Orthorhombic Y2Sc3AlN6 from first principles

This crystal was modelled from YSc2N3 (Pmmm; itself made from ScN by substitution) by replacing 25% of the Sc by Al in an ordered pattern.

The geometry is from PBE (VASP, 520 eV cutoff) under symmetry constraints. Values from the machine-learned potential PET-OMat-S follow a separate relaxation.

Computing times, on virtual CPUs of a shared server
Method | k-points | One run
PBE (VASP) | 7×5×3 | 4 min on 1 CPU
PET-OMat-S | n/a | under 1 s on 1 CPU
One run is the wall time to compute the 12-atom cell from scratch, at fixed geometry with those k-points, plus any analysis of its bands, orbitals and charges, which differs between methods.

A machine-learned potential finds that this structure, once disturbed, distorts and gains at least 18 meV per atom.

Property | PBE | PET-OMat-S
Band gap (eV) | 0.25 | n/a
Formation energy (eV/atom) | −1.565 | −1.621
Volume per atom (Å³) | 12.29 | 12.28
Bulk modulus (GPa) | 182 | 178
Shear modulus (GPa) | 71 | 122

The PBE gap is so narrow that the bands may be crossed or inverted.

At 0 K, PBE finds it unstable, with imaginary vibration at the zone centre (down to 268i cm⁻¹).

The crystal is orthorhombic (Pmmm). Its primitive cell in extended XYZ format, in Å:
12
Lattice="3.2548 0 0 0 4.6375 0 0 0 9.77" pbc="T T T"
N 0 2.319 0
N 1.627 0 1.54
N 0 2.319 3.348
N 1.627 0 4.885
N 0 2.319 6.422
N 1.627 0 8.23
Al 0 0 0
Sc 0 0 3.287
Sc 1.627 2.319 4.885
Sc 0 0 6.483
Y 1.627 2.319 1.624
Y 1.627 2.319 8.146

Y has 6 N at 2.30 to 2.37 Å; Sc has 6 N at 2.24 to 2.39 Å; Al has 6 N at 2.24 to 2.32 Å.